Relaxed structures: InGaAl2N4

A uniaxial stress strained InGaAl2N4 along [001]. Positive strain is tensile. The atoms and the rest of the lattice relaxed, so that the only stress is the imposed one.

InGaAl2N4 (P-42m), -1.6% uniaxial strain along [001], relaxed in PBEsol (VASP):
{"group": "P-42m", "cell": {"a": 4.589, "c": 4.473}, "sites": [["Al", "2f", 0, 0.5, 0.5], ["Ga", "1a", 0, 0, 0], ["In", "1d", 0.5, 0.5, 0], ["N", "4n", 0.236, 0.236, 0.7246]]}

InGaAl2N4 (P-42m), -0.8% uniaxial strain along [001], relaxed in PBEsol (VASP):
{"group": "P-42m", "cell": {"a": 4.575, "c": 4.51}, "sites": [["Al", "2f", 0, 0.5, 0.5], ["Ga", "1a", 0, 0, 0], ["In", "1d", 0.5, 0.5, 0], ["N", "4n", 0.236, 0.236, 0.7249]]}

InGaAl2N4 (P-42m), +0.8% uniaxial strain along [001], relaxed in PBEsol (VASP):
{"group": "P-42m", "cell": {"a": 4.549, "c": 4.583}, "sites": [["Al", "2f", 0, 0.5, 0.5], ["Ga", "1a", 0, 0, 0], ["In", "1d", 0.5, 0.5, 0], ["N", "4n", 0.2359, 0.2359, 0.7255]]}

InGaAl2N4 (P-42m), +1.6% uniaxial strain along [001], relaxed in PBEsol (VASP):
{"group": "P-42m", "cell": {"a": 4.536, "c": 4.619}, "sites": [["Al", "2f", 0, 0.5, 0.5], ["Ga", "1a", 0, 0, 0], ["In", "1d", 0.5, 0.5, 0], ["N", "4n", 0.2359, 0.2359, 0.7257]]}

InGaAl2N4 (P-42m), +1.6% uniaxial strain along [001], other dimensions held, relaxed in PBEsol (VASP):
{"group": "P-42m", "cell": {"a": 4.562, "c": 4.619}, "sites": [["Al", "2f", 0, 0.5, 0.5], ["Ga", "1a", 0, 0, 0], ["In", "1d", 0.5, 0.5, 0], ["N", "4n", 0.236, 0.236, 0.7257]]}
